Relaxed structures: Mg5Y

One point defect at a time was put into Mg5Y: Mg vacancy (next to 9 Mg and 3 Y); Mg-on-Y antisite; C interstitial. The perfect cell has 24 atoms. Its lattice was held, and the atoms relaxed.

A neutral Mg vacancy (next to 9 Mg and 3 Y) in Mg5Y (R32), 24-atom cell, relaxed in r2SCAN:
{"group": "R3", "cell": {"a": 11.194, "c": 16.522}, "sites": [["Mg", "3a", 0, 0, 0.6687], ["Mg", "9b", 0, 0.6642, 0.5013], ["Mg", "9b", 0.0095, 0.5051, 0.3337], ["Mg", "9b", 0.0129, 0.5052, 0.6627], ["Mg", "9b", 0.1688, 0.4965, 0.8296], ["Mg", "9b", 0.169, 0.4917, 0.4976], ["Mg", "9b", 0.1741, 0.0169, 0.5051], ["Y", "3a", 0, 0, 0.9974], ["Y", "9b", 0.0384, 0.5205, 0.0026]]}

A neutral Mg vacancy (next to 9 Mg and 3 Y) in Mg5Y (R32), 24-atom cell, relaxed in PBEsol:
{"group": "R3", "cell": {"a": 11.128, "c": 16.424}, "sites": [["Mg", "3a", 0, 0, 0.6666], ["Mg", "9b", 0.0001, 0.6672, 0.1671], ["Mg", "9b", 0.0072, 0.5035, 0.3346], ["Mg", "9b", 0.0094, 0.5037, 0.6633], ["Mg", "9b", 0.1691, 0.0057, 0.1654], ["Mg", "9b", 0.1701, 0.494, 0.4986], ["Mg", "9b", 0.1726, 0.012, 0.5022], ["Y", "3a", 0, 0, 0.9996], ["Y", "9b", 0.0269, 0.5149, 0.0013]]}

A neutral Mg-on-Y antisite in Mg5Y (R32), 24-atom cell, relaxed in r2SCAN:
{"group": "R32", "cell": {"a": 11.194, "c": 16.522}, "sites": [["Mg", "3a", 0, 0, 0], ["Mg", "6c", 0, 0, 0.3348], ["Mg", "9e", 0, 0.1692, 0.5], ["Mg", "9e", 0, 0.6706, 0.5], ["Mg", "18f", 0.0029, 0.1683, 0.835], ["Mg", "18f", 0.0075, 0.505, 0.6652], ["Y", "9d", 0, 0.4993, 0]]}

A neutral Mg-on-Y antisite in Mg5Y (R32), 24-atom cell, relaxed in PBEsol:
{"group": "R32", "cell": {"a": 11.128, "c": 16.424}, "sites": [["Mg", "3a", 0, 0, 0], ["Mg", "6c", 0, 0, 0.3355], ["Mg", "9e", 0, 0.1698, 0.5], ["Mg", "9e", 0, 0.6709, 0.5], ["Mg", "18f", 0.0023, 0.1679, 0.8341], ["Mg", "18f", 0.0062, 0.5042, 0.665], ["Y", "9d", 0, 0.4995, 0]]}

A neutral C interstitial in Mg5Y (R32), 24-atom cell, relaxed in r2SCAN:
25
Lattice="0 -6.4628 -5.5073 -5.5969 3.2314 -5.5073 5.5969 3.2314 -5.5073" pbc="T T T"
Mg 0.909 -1.58 -13.743
Mg 0.891 1.497 -13.707
C 1.842 -0.062 -12.395
Mg 2.83 -1.57 -11.125
Mg 0.043 0.052 -11.066
Mg -2.778 -1.595 -11.05
Mg -0.007 3.279 -10.96
Y -0.019 -3.235 -10.933
Mg 3.617 -3.184 -8.335
Mg 3.761 -0.023 -8.262
Mg -1.806 0.06 -8.313
Mg -1.972 -3.306 -8.245
Mg 0.859 -1.619 -8.199
Mg -4.587 1.566 -8.219
Mg 0.968 1.66 -8.246
Mg -1.855 3.263 -8.227
Y -2.803 -1.665 -5.603
Mg 0.004 0.013 -5.568
Y 2.81 -1.566 -5.51
Mg -2.799 1.61 -5.488
Mg 2.782 1.655 -5.494
Mg 0.064 -3.24 -5.394
Mg -1.792 -0.074 -2.804
Mg 0.891 1.598 -2.731
Y -0.001 0.007 -0.024

A neutral C interstitial in Mg5Y (R32), 24-atom cell, relaxed in PBEsol:
25
Lattice="0 -6.4248 -5.4747 -5.564 3.2124 -5.4747 5.564 3.2124 -5.4747" pbc="T T T"
Mg 0.898 -1.576 -13.663
Mg 0.888 1.502 -13.636
C 1.834 -0.052 -12.321
Mg -2.759 -1.587 -10.992
Mg 2.815 -1.57 -11.05
Mg 0.037 0.044 -10.984
Y -0.02 -3.227 -10.874
Mg -0.011 3.256 -10.91
Mg 3.62 -3.164 -8.274
Mg -1.811 0.052 -8.262
Mg -1.948 -3.269 -8.205
Mg 0.865 -1.617 -8.164
Mg 3.725 -0.018 -8.21
Mg -4.566 1.571 -8.177
Mg 0.963 1.654 -8.202
Mg -1.841 3.232 -8.181
Y -2.788 -1.651 -5.565
Y 2.787 -1.561 -5.479
Mg 0.005 0.01 -5.542
Mg 0.057 -3.223 -5.362
Mg -2.782 1.601 -5.447
Mg 2.77 1.642 -5.449
Mg -1.787 -0.069 -2.775
Mg 0.883 1.592 -2.714
Y 0.007 0.005 -0.023
